Relaxed structures: BaSr3O4

In BaSr3O4, every Sr atom was replaced by Mg or Ca. Each began in the structure of BaSr3O4, and the atoms and the lattice relaxed within its symmetry.

BaSr3O4 (Cmmm), relaxed in HSE06 (VASP):
{"group": "Cmmm", "cell": {"a": 7.447, "b": 10.52, "c": 3.716}, "sites": [["Ba", "2a", 0, 0, 0], ["O", "4h", 0.24, 0.5, 0.5], ["O", "4i", 0, 0.2545, 0], ["Sr", "2b", 0, 0.5, 0], ["Sr", "4f", 0.25, 0.25, 0.5]]}

BaSr3O4 (Cmmm), relaxed in rev-vdW-DF2 (VASP):
{"group": "Cmmm", "cell": {"a": 7.447, "b": 10.519, "c": 3.715}, "sites": [["Ba", "2a", 0, 0, 0], ["O", "4h", 0.2397, 0.5, 0.5], ["O", "4i", 0, 0.2547, 0], ["Sr", "2b", 0, 0.5, 0], ["Sr", "4f", 0.25, 0.25, 0.5]]}

BaSr3O4 (Cmmm), relaxed in TM (VASP):
{"group": "Cmmm", "cell": {"a": 7.456, "b": 10.53, "c": 3.717}, "sites": [["Ba", "2a", 0, 0, 0], ["O", "4h", 0.2395, 0.5, 0.5], ["O", "4i", 0, 0.2547, 0], ["Sr", "2b", 0, 0.5, 0], ["Sr", "4f", 0.25, 0.25, 0.5]]}

BaSr3O4 (Cmmm), relaxed in PBEsol+D3(BJ) (SIESTA):
{"group": "Cmmm", "cell": {"a": 7.327, "b": 10.348, "c": 3.654}, "sites": [["Ba", "2a", 0, 0, 0], ["O", "4h", 0.2389, 0.5, 0.5], ["O", "4i", 0, 0.2551, 0], ["Sr", "2b", 0, 0.5, 0], ["Sr", "4f", 0.25, 0.25, 0.5]]}

BaMg3O4 (Cmmm), unstable to distortion according to a learned potential, relaxed in HSE06 (VASP):
{"group": "Cmmm", "cell": {"a": 6.598, "b": 9.261, "c": 3.218}, "sites": [["Ba", "2a", 0, 0, 0], ["Mg", "2b", 0, 0.5, 0], ["Mg", "4f", 0.25, 0.25, 0.5], ["O", "4h", 0.2091, 0.5, 0.5], ["O", "4i", 0, 0.2685, 0]]}

BaMg3O4 (Cmmm), unstable to distortion according to a learned potential, relaxed in rev-vdW-DF2 (VASP):
{"group": "Cmmm", "cell": {"a": 6.627, "b": 9.293, "c": 3.235}, "sites": [["Ba", "2a", 0, 0, 0], ["Mg", "2b", 0, 0.5, 0], ["Mg", "4f", 0.25, 0.25, 0.5], ["O", "4h", 0.209, 0.5, 0.5], ["O", "4i", 0, 0.269, 0]]}

BaMg3O4 (Cmmm), unstable to distortion according to a learned potential, relaxed in TM (VASP):
{"group": "Cmmm", "cell": {"a": 6.617, "b": 9.271, "c": 3.22}, "sites": [["Ba", "2a", 0, 0, 0], ["Mg", "2b", 0, 0.5, 0], ["Mg", "4f", 0.25, 0.25, 0.5], ["O", "4h", 0.2079, 0.5, 0.5], ["O", "4i", 0, 0.2696, 0]]}

BaMg3O4 (Cmmm), unstable to distortion according to a learned potential, relaxed in PBEsol+D3(BJ) (SIESTA):
{"group": "Cmmm", "cell": {"a": 6.575, "b": 9.211, "c": 3.218}, "sites": [["Ba", "2a", 0, 0, 0], ["Mg", "2b", 0, 0.5, 0], ["Mg", "4f", 0.25, 0.25, 0.5], ["O", "4h", 0.2092, 0.5, 0.5], ["O", "4i", 0, 0.2693, 0]]}

BaCa3O4 (Cmmm), relaxed in rev-vdW-DF2 (VASP):
{"group": "Cmmm", "cell": {"a": 7.097, "b": 9.998, "c": 3.517}, "sites": [["Ba", "2a", 0, 0, 0], ["Ca", "2b", 0, 0.5, 0], ["Ca", "4f", 0.25, 0.25, 0.5], ["O", "4h", 0.2279, 0.5, 0.5], ["O", "4i", 0, 0.2598, 0]]}

BaCa3O4 (Cmmm), relaxed in TM (VASP):
{"group": "Cmmm", "cell": {"a": 7.117, "b": 10.028, "c": 3.524}, "sites": [["Ba", "2a", 0, 0, 0], ["Ca", "2b", 0, 0.5, 0], ["Ca", "4f", 0.25, 0.25, 0.5], ["O", "4h", 0.2282, 0.5, 0.5], ["O", "4i", 0, 0.2596, 0]]}

BaCa3O4 (Cmmm), relaxed in PBEsol+D3(BJ) (SIESTA):
{"group": "Cmmm", "cell": {"a": 7.007, "b": 9.874, "c": 3.473}, "sites": [["Ba", "2a", 0, 0, 0], ["Ca", "2b", 0, 0.5, 0], ["Ca", "4f", 0.25, 0.25, 0.5], ["O", "4h", 0.2273, 0.5, 0.5], ["O", "4i", 0, 0.2601, 0]]}

BaCa3O4 (Cmmm), held on the lattice of BaSr3O4, relaxed in HSE06 (VASP):
{"group": "Cmmm", "cell": {"a": 7.446, "b": 10.519, "c": 3.715}, "sites": [["Ba", "2a", 0, 0, 0], ["Ca", "2b", 0, 0.5, 0], ["Ca", "4f", 0.25, 0.25, 0.5], ["O", "4h", 0.2323, 0.5, 0.5], ["O", "4i", 0, 0.2577, 0]]}

BaCa3O4 (Cmmm), held on the lattice of BaSr3O4, relaxed in PBEsol (Quantum ESPRESSO):
{"group": "Cmmm", "cell": {"a": 7.401, "b": 10.454, "c": 3.691}, "sites": [["Ba", "2a", 0, 0, 0], ["Ca", "2b", 0, 0.5, 0], ["Ca", "4f", 0.25, 0.25, 0.5], ["O", "4h", 0.2307, 0.5, 0.5], ["O", "4i", 0, 0.2586, 0]]}

BaCa3O4 (Cmmm), held on the lattice of BaSr3O4, relaxed in r2SCAN (VASP):
{"group": "Cmmm", "cell": {"a": 7.459, "b": 10.535, "c": 3.72}, "sites": [["Ba", "2a", 0, 0, 0], ["Ca", "2b", 0, 0.5, 0], ["Ca", "4f", 0.25, 0.25, 0.5], ["O", "4h", 0.2314, 0.5, 0.5], ["O", "4i", 0, 0.2582, 0]]}

BaCa3O4 (Cmmm), held on the lattice of BaSr3O4, relaxed in rev-vdW-DF2 (VASP):
{"group": "Cmmm", "cell": {"a": 7.447, "b": 10.519, "c": 3.715}, "sites": [["Ba", "2a", 0, 0, 0], ["Ca", "2b", 0, 0.5, 0], ["Ca", "4f", 0.25, 0.25, 0.5], ["O", "4h", 0.2313, 0.5, 0.5], ["O", "4i", 0, 0.2584, 0]]}

BaCa3O4 (Cmmm), held on the lattice of BaSr3O4, relaxed in TM (VASP):
{"group": "Cmmm", "cell": {"a": 7.456, "b": 10.53, "c": 3.717}, "sites": [["Ba", "2a", 0, 0, 0], ["Ca", "2b", 0, 0.5, 0], ["Ca", "4f", 0.25, 0.25, 0.5], ["O", "4h", 0.2314, 0.5, 0.5], ["O", "4i", 0, 0.2583, 0]]}

BaCa3O4 (Cmmm), held on the lattice of BaSr3O4, relaxed in PBEsol+D3(BJ) (SIESTA):
{"group": "Cmmm", "cell": {"a": 7.328, "b": 10.347, "c": 3.654}, "sites": [["Ba", "2a", 0, 0, 0], ["Ca", "2b", 0, 0.5, 0], ["Ca", "4f", 0.25, 0.25, 0.5], ["O", "4h", 0.2308, 0.5, 0.5], ["O", "4i", 0, 0.2586, 0]]}
